Computed properties of FePb3S4 (Cmmm)

FePb3S4 was derived from SnGe3Te4 (Cmmm; itself made from GeTe by substitution) by replacing Te by S, then replacing Ge by Pb, then replacing Sn by Fe.

How was it computed?
VASP relaxed the cell in PBEsol, with PBE PAW potentials (S, Fe, Pb_d), a 450 eV cutoff, Gaussian smearing of 0.1 eV. A copy was also relaxed with the machine-learned potential SevenNet-0.

Computing times, on virtual CPUs of a shared server
Method | k-points | One run
PBEsol (VASP) | 6×6×10 | 3.7 min on 4 CPUs
SevenNet-0 | n/a | under 1 s on 1 CPU
One run is the wall time to compute the 8-atom cell from scratch, at fixed geometry with those k-points, plus any analysis of its bands, orbitals and charges, which differs between methods.

A machine-learned potential finds that this structure, once disturbed, distorts and gains at least 53 meV per atom. The density of states is a broadened average over interpolated bands, and can be 20% or more from the value at the Fermi level itself. The formation energy's elemental references include the S8 molecule. Bulk FePb3S4 was computed with parallel spins. At its relaxed geometry under PBEsol, one antiparallel start ends within 15 meV per magnetic atom, so the true order is left open.

Where are the atoms?
The crystal is orthorhombic (Cmmm). Its primitive cell in extended XYZ format, in Å:
8
Lattice="4.009 -5.6347 0 4.009 5.6347 0 0 0 4.0066" pbc="T T T"
Pb 2.004 2.817 0
Pb 2.004 -2.817 0
Pb 0 0 2.003
Fe 4.009 0 2.003
S 2.3 0 0
S 5.718 0 0
S 4.009 2.525 2.003
S 4.009 -2.525 2.003

What is known of its stability?
At 0 K, SevenNet-0 finds it unstable, with imaginary vibration at the zone centre (down to 98i cm⁻¹).

What does the calculation predict?
Property | PBEsol | SevenNet-0
Formation energy (eV/atom) | −0.321 | −0.329
Spin moment per atom (μB) | 0.50 | n/a
Volume per atom (Å³) | 22.63 | 23.79
Bulk modulus (GPa) | n/a | 58
Density of states at E_F (states/eV per atom) | 0.57 | n/a

It has no band gap in PBEsol, and the states at the Fermi level are mainly Fe d.